Relaxed structures: MgZnSe2

In MgZnSe2, every Zn atom was replaced by Cd, Hg or Pb. Each began in the structure of MgZnSe2, and the atoms and the lattice relaxed within its symmetry.

MgZnSe2 (P3m1), relaxed in LDA (VASP):
{"group": "P3m1", "cell": {"a": 4.041, "c": 6.653}, "sites": [["Mg", "1a", 0, 0, 0.5033], ["Se", "1a", 0, 0, 0.8878], ["Se", "1c", "2/3", "1/3", 0.3664], ["Zn", "1c", "2/3", "1/3", 0.0031]]}

MgHgSe2 (P3m1), relaxed in LDA (VASP):
{"group": "P3m1", "cell": {"a": 4.25, "c": 6.852}, "sites": [["Hg", "1c", "2/3", "1/3", 0.0057], ["Mg", "1a", 0, 0, 0.4953], ["Se", "1a", 0, 0, 0.8695], ["Se", "1c", "2/3", "1/3", 0.3901]]}

MgPbSe2 (P3m1), unstable to distortion according to a learned potential, relaxed in LDA (VASP):
{"group": "P3m1", "cell": {"a": 4.215, "c": 7.961}, "sites": [["Mg", "1a", 0, 0, 0.5038], ["Pb", "1c", "2/3", "1/3", 0.014], ["Se", "1a", 0, 0, 0.8319], ["Se", "1c", "2/3", "1/3", 0.4109]]}

MgCdSe2 (P3m1), held on the lattice of MgZnSe2, relaxed in LDA (VASP):
{"group": "P3m1", "cell": {"a": 4.041, "c": 6.653}, "sites": [["Cd", "1c", "2/3", "1/3", 0.0089], ["Mg", "1a", 0, 0, 0.498], ["Se", "1a", 0, 0, 0.8664], ["Se", "1c", "2/3", "1/3", 0.3873]]}
